Relaxed structures: SiC

In SiC, one C atom in 16 (site 2 of 2) was replaced by B, N or P. All runs used one cell of 32 atoms, in which the atoms and the lattice relaxed.

N substituting for C (site 2 of 2) in SiC (P63mc), 1 in 16, spin-polarized, relaxed in r2SCAN (VASP):
{"group": "P3m1", "cell": {"a": 6.144, "c": 10.052}, "sites": [["C", "1a", 0, 0, 0.0001], ["C", "1b", "1/3", "2/3", 0.7497], ["C", "1c", "2/3", "1/3", 0.2508], ["C", "3d", 0.1659, 0.3318, 0.2509], ["C", "3d", 0.332, 0.166, 0.7484], ["C", "3d", 0.5001, 0.0001, 0.0002], ["C", "3d", 0.5005, 0.001, 0.5012], ["N", "1a", 0, 0, 0.5008], ["Si", "1a", 0, 0, 0.1871], ["Si", "1a", 0, 0, 0.6894], ["Si", "1b", "1/3", "2/3", 0.938], ["Si", "1c", "2/3", "1/3", 0.4388], ["Si", "3d", 0.1707, 0.3414, 0.4368], ["Si", "3d", 0.3329, 0.1665, 0.9377], ["Si", "3d", 0.5002, 0.0004, 0.6881], ["Si", "3d", 0.5003, 0.0006, 0.1879]]}
